Relaxed structures: CuGa5O8

In CuGa5O8, one O atom in 16 (next to 4 Ga) was replaced by N, S or Cl. All runs used one cell of 28 atoms, in which the atoms and the lattice relaxed.

N substituting for O (next to 4 Ga) in CuGa5O8 (F-43m), 1 in 16, spin-polarized, relaxed in r2SCAN:
28
Lattice="-4.1783 4.1783 -0.0173 -4.1597 -4.1597 0 0.0174 -0.0174 8.2826" pbc="T T T"
Ga -3.099 -1.061 1.038
O -5.137 -0.963 0.953
O -3.196 0.977 0.953
O -7.171 1.168 1.049
O -5.327 3.012 1.049
Ga -5.231 1.071 1.052
Ga -2.03 2.03 2.124
O -3.034 -1.126 2.968
O -5.352 1.192 2.981
Ga -3.152 -3.087 3.056
Ga -1.073 -1.008 3.056
N -0.931 0.931 3.193
O -3.163 3.163 3.167
Cu -4.182 0.022 4.149
O -7.323 0.969 5.148
Ga -1.071 1.071 5.133
O -5.129 3.164 5.148
Ga -3.113 3.113 5.189
O -5.307 -1.113 5.295
O -3.047 1.147 5.295
Ga -6.224 2.064 6.212
O -1.14 1.14 7.127
Ga -5.218 -1.075 7.227
Ga -3.084 1.059 7.227
O -3.007 3.007 7.167
O -3.175 -0.985 7.299
O -5.114 0.954 7.309
Cu 0.011 -0.011 8.275

N substituting for O (next to 4 Ga) in CuGa5O8 (F-43m), 1 in 16, spin-polarized, relaxed in PBEsol:
28
Lattice="-4.1747 4.1747 -0.0164 -4.1601 -4.1601 0 0.0164 -0.0164 8.3176" pbc="T T T"
Ga -3.098 -1.062 1.048
O -5.135 -0.968 0.955
O -3.193 0.975 0.955
Ga -5.227 1.067 1.061
O -7.177 1.153 1.074
O -5.313 3.017 1.074
Ga -2.027 2.027 2.136
O -3.04 -1.12 2.995
O -5.341 1.18 3.007
Ga -3.154 -3.091 3.078
Ga -1.069 -1.006 3.078
N -0.932 0.932 3.212
O -3.16 3.16 3.183
Cu -4.182 0.022 4.126
Ga -1.075 1.075 5.15
O -7.32 0.969 5.165
Ga -3.109 3.109 5.209
O -5.129 3.16 5.165
O -5.299 -1.107 5.311
O -3.053 1.139 5.311
Ga -6.221 2.061 6.239
O -1.129 1.129 7.147
O -3.015 3.015 7.189
Ga -5.218 -1.076 7.251
O -3.173 -0.987 7.337
O -5.115 0.954 7.348
Ga -3.085 1.057 7.251
Cu 0.003 -0.003 8.307

N substituting for O (next to 4 Ga) in CuGa5O8 (F-43m), 1 in 16, spin-polarized, relaxed in HISS:
28
Lattice="-4.1631 4.1631 -0.0186 -4.152 -4.152 0 0.0189 -0.0189 8.1822" pbc="T T T"
Cu 0 0 0.012
O -5.123 -0.962 0.946
O -3.19 0.971 0.946
Ga -3.097 -1.055 1.016
Ga -5.211 1.059 1.029
O -7.151 1.16 0.976
O -5.312 2.999 0.976
Ga -2.026 2.026 2.115
O -3.003 -1.149 2.901
O -5.367 1.215 2.913
Ga -3.146 -3.074 3.026
Ga -1.078 -1.006 3.026
N -0.916 0.916 3.136
O -3.156 3.156 3.116
Cu -4.178 0.026 4.057
O -7.308 0.949 5.1
Ga -1.073 1.073 5.066
Ga -3.092 3.092 5.125
O -5.101 3.156 5.1
O -5.32 -1.152 5.262
O -3 1.168 5.262
Ga -6.202 2.05 6.121
Ga -5.199 -1.078 7.143
Ga -3.074 1.047 7.143
O -1.13 1.13 7.109
O -2.999 2.999 7.139
O -3.164 -0.988 7.206
O -5.097 0.945 7.213

N substituting for O (next to 4 Ga) in CuGa5O8 (F-43m), 1 in 16, spin-polarized, relaxed in HSE06:
28
Lattice="-4.1908 4.1908 -0.0189 -4.1798 -4.1798 0 0.0192 -0.0192 8.2308" pbc="T T T"
Cu -4.189 4.189 -0.003
Ga -3.117 -1.063 1.021
O -5.156 -0.968 0.952
O -3.212 0.976 0.952
Ga -5.247 1.067 1.034
O -7.198 1.168 0.982
O -5.348 3.018 0.982
Ga -2.039 2.039 2.129
O -3.025 -1.155 2.922
O -5.399 1.219 2.933
Ga -3.165 -3.094 3.042
Ga -1.086 -1.015 3.042
O -3.178 3.178 3.134
N -0.922 0.922 3.158
Cu -4.204 0.025 4.084
O -7.357 0.955 5.127
Ga -1.081 1.081 5.102
O -5.135 3.177 5.127
Ga -3.113 3.113 5.159
O -5.353 -1.155 5.288
O -3.024 1.173 5.288
Ga -6.243 2.063 6.158
O -1.138 1.138 7.149
Ga -5.236 -1.087 7.185
O -3.187 -0.993 7.247
Ga -3.093 1.056 7.185
O -3.02 3.02 7.18
O -5.129 0.949 7.255

S substituting for O (next to 4 Ga) in CuGa5O8 (F-43m), 1 in 16, spin-polarized, relaxed in r2SCAN:
28
Lattice="-4.1872 4.1872 0.0622 -4.2535 -4.2535 0 -0.062 0.062 8.4339" pbc="T T T"
Cu -4.024 4.024 0.267
O -5.207 -0.94 0.919
O -3.313 0.953 0.919
Ga -3.151 -1.103 1.091
Ga -5.304 1.051 1.065
O -7.225 1.129 1.204
O -5.382 2.971 1.204
Ga -2.463 2.463 1.783
O -3.06 -1.193 3.036
O -5.354 1.1 3.098
S -1.157 1.157 3.133
Ga -7.29 1.052 3.218
Ga -5.305 3.036 3.218
O -3.298 3.298 3.317
Cu -4.137 -0.116 4.337
O -7.458 0.948 5.31
O -5.201 3.204 5.31
Ga -3.139 3.139 5.368
O -5.435 -1.167 5.477
Ga -1.091 1.091 5.457
O -3.086 1.182 5.477
Ga -2.178 -2.075 6.321
O -3.058 3.058 7.329
Ga -5.342 -1.076 7.38
Ga -3.178 1.088 7.38
O -1.168 1.168 7.377
O -3.286 -0.967 7.467
O -5.262 1.009 7.455

S substituting for O (next to 4 Ga) in CuGa5O8 (F-43m), 1 in 16, spin-polarized, relaxed in PBEsol:
28
Lattice="-4.1913 4.1913 0.0611 -4.2575 -4.2575 0 -0.0609 0.0609 8.4405" pbc="T T T"
Cu -4.034 4.034 0.259
O -5.208 -0.942 0.921
O -3.315 0.95 0.921
Ga -3.154 -1.103 1.095
Ga -5.309 1.052 1.066
O -7.238 1.123 1.203
O -5.38 2.98 1.203
Ga -2.472 2.472 1.778
O -3.072 -1.185 3.051
O -5.353 1.095 3.11
S -1.16 1.16 3.133
Ga -7.299 1.053 3.224
Ga -5.31 3.042 3.224
O -3.301 3.301 3.322
Cu -4.145 -0.113 4.336
O -7.465 0.947 5.31
O -5.204 3.207 5.31
Ga -3.139 3.139 5.369
O -5.429 -1.163 5.47
Ga -1.088 1.088 5.457
O -3.095 1.172 5.47
Ga -2.179 -2.079 6.326
O -3.063 3.063 7.339
Ga -5.343 -1.078 7.384
Ga -3.179 1.086 7.384
O -1.161 1.161 7.386
O -3.288 -0.97 7.474
O -5.264 1.007 7.46

Cl substituting for O (next to 4 Ga) in CuGa5O8 (F-43m), 1 in 16, spin-polarized, relaxed in r2SCAN:
28
Lattice="-4.1758 4.1758 0.0967 -4.2813 -4.2813 0 -0.0966 0.0966 8.5048" pbc="T T T"
Cu -4.065 4.065 0.254
O -5.173 -0.955 0.914
O -3.326 0.892 0.914
Ga -3.177 -1.105 1.147
Ga -5.306 1.024 1.089
O -7.244 1.111 1.306
O -5.393 2.963 1.306
Ga -2.649 2.649 1.588
O -3.04 -1.242 3.127
Cl -1.248 1.248 3.115
O -5.315 1.034 3.163
Ga -7.229 0.995 3.317
Ga -5.276 2.948 3.317
O -3.364 3.364 3.452
Cu -4.116 -0.165 4.456
O -7.517 0.943 5.368
Ga -3.128 3.128 5.428
O -5.225 3.236 5.368
O -5.453 -1.233 5.539
O -3.048 1.171 5.539
Ga -1.071 1.071 5.593
Ga -2.251 -2.031 6.349
O -3.077 3.077 7.378
Ga -5.369 -1.063 7.457
O -3.324 -0.957 7.516
O -5.316 1.035 7.513
Ga -3.218 1.088 7.457
O -1.186 1.186 7.49

Cl substituting for O (next to 4 Ga) in CuGa5O8 (F-43m), 1 in 16, spin-polarized, relaxed in PBEsol:
28
Lattice="-4.1811 4.1811 0.0902 -4.2838 -4.2838 0 -0.0902 0.0902 8.4995" pbc="T T T"
Cu -4.077 4.077 0.236
O -5.188 -0.957 0.922
O -3.327 0.904 0.922
Ga -3.178 -1.106 1.145
Ga -5.311 1.027 1.087
O -7.258 1.102 1.296
O -5.386 2.974 1.296
Ga -2.664 2.664 1.585
O -3.051 -1.233 3.13
Cl -1.242 1.242 3.109
O -5.314 1.03 3.167
Ga -7.238 0.998 3.311
Ga -5.282 2.954 3.311
O -3.353 3.353 3.421
Cu -4.116 -0.167 4.45
O -7.518 0.932 5.352
Ga -3.125 3.125 5.417
O -5.216 3.235 5.352
O -5.443 -1.232 5.522
O -3.052 1.159 5.522
Ga -1.066 1.066 5.581
Ga -2.248 -2.036 6.343
O -3.079 3.079 7.381
Ga -5.369 -1.067 7.451
O -3.323 -0.961 7.524
O -5.314 1.03 7.506
Ga -3.217 1.085 7.451
O -1.178 1.178 7.486

Cl substituting for O (next to 4 Ga) in CuGa5O8 (F-43m), 1 in 16, spin-polarized, relaxed in HISS (doubtful):
28
Lattice="-4.1536 4.1536 0.1132 -4.2397 -4.2397 0 -0.1127 0.1127 8.5214" pbc="T T T"
Cu -4.038 4.038 0.274
O -5.093 -0.949 0.882
O -3.291 0.853 0.882
Ga -5.262 1.022 1.099
Ga -3.14 -1.1 1.151
O -7.184 1.125 1.331
O -5.365 2.944 1.331
Ga -2.588 2.588 1.55
O -3 -1.24 3.121
Cl -1.272 1.272 3.145
O -5.29 1.05 3.152
Ga -7.183 0.999 3.327
Ga -5.239 2.944 3.327
O -3.411 3.411 3.584
Cu -4.116 -0.124 4.427
O -3.329 -3.151 5.316
O -1.089 -0.91 5.316
Ga -3.137 3.137 5.476
O -5.436 -1.196 5.577
Ga -1.086 1.086 5.617
O -3.044 1.197 5.577
Ga -2.236 -2.004 6.379
O -3.067 3.067 7.408
Ga -5.327 -1.033 7.467
O -3.302 -0.938 7.511
O -5.292 1.053 7.546
Ga -3.206 1.088 7.467
O -1.199 1.199 7.496

Cl substituting for O (next to 4 Ga) in CuGa5O8 (F-43m), 1 in 16, spin-polarized, relaxed in HSE06 (doubtful):
28
Lattice="-4.1817 4.1817 0.1049 -4.2751 -4.2751 0 -0.1046 0.1046 8.5461" pbc="T T T"
Cu -4.072 4.072 0.265
O -5.14 -0.956 0.892
O -3.319 0.865 0.892
Ga -3.165 -1.11 1.149
Ga -5.3 1.025 1.099
O -7.238 1.124 1.322
O -5.399 2.963 1.322
Ga -2.63 2.63 1.571
O -3.027 -1.248 3.131
Cl -1.264 1.264 3.148
O -5.325 1.05 3.165
Ga -7.234 1.004 3.333
Ga -5.279 2.959 3.333
O -3.409 3.409 3.551
Cu -4.137 -0.138 4.45
O -3.347 -3.195 5.319
O -1.08 -0.928 5.319
Ga -3.146 3.146 5.478
O -5.468 -1.218 5.583
Ga -1.086 1.086 5.628
O -3.057 1.193 5.583
Ga -2.248 -2.027 6.392
O -3.084 3.084 7.423
Ga -5.368 -1.052 7.49
O -3.322 -0.953 7.537
Ga -3.223 1.092 7.49
O -1.197 1.197 7.522
O -5.323 1.048 7.558
